Y2PTe2O (P-3m1)

This crystal was modelled from Bi2SbTe2S (P-3m1; itself made from BiTe by substitution) by replacing Bi by Y, then replacing Sb by P, then replacing S by O.

Structure relaxed by PBE in the program VASP. Relaxed separately: the machine-learned potential MACE-MPA-0.

Computing times, on virtual CPUs of a shared server
Method | k-points | One run
PBE (VASP) | 12×12×4 | 3 min on 1 CPU
r2SCAN (VASP) | 12×12×4 | 2.2 min on 6 CPUs
MACE-MPA-0 | n/a | under 1 s on 1 CPU
One run is the wall time to compute the 6-atom cell from scratch, at fixed geometry with those k-points, plus any analysis of its bands, orbitals and charges, which differs between methods.

The density of states is a broadened average over interpolated bands, and can be 20% or more from the value at the Fermi level itself. The formation energy's elemental references include orthorhombic P.

data_Y2PTe2O
_symmetry_space_group_name_H-M 'P-3m1'
_symmetry_Int_Tables_number 164
_cell_length_a 3.722
_cell_length_b 3.722
_cell_length_c 10.782
_cell_angle_alpha 90
_cell_angle_beta 90
_cell_angle_gamma 120
loop_
_atom_site_label
_atom_site_fract_x
_atom_site_fract_y
_atom_site_fract_z
O1 0 0 0
P1 0 0 0.5
Te1 0.3333 0.6667 0.3275
Y1 0.6667 0.3333 0.116

At 0 K, MACE-MPA-0 finds it unstable, with imaginary vibration in a supercell of 24 atoms (down to 46i cm⁻¹).

Property | Method and value
Formation energy (eV/atom) | PBE gives −1.041, MACE-MPA-0 gives −1.091
Volume per atom (Å³) | PBE gives 21.56, MACE-MPA-0 gives 21.65
Bulk modulus (GPa) | MACE-MPA-0 gives 75
Density of states at E_F (states/eV per atom) | PBE gives 0.57

It has no band gap in PBE, and the states at the Fermi level are mainly Y d and P p.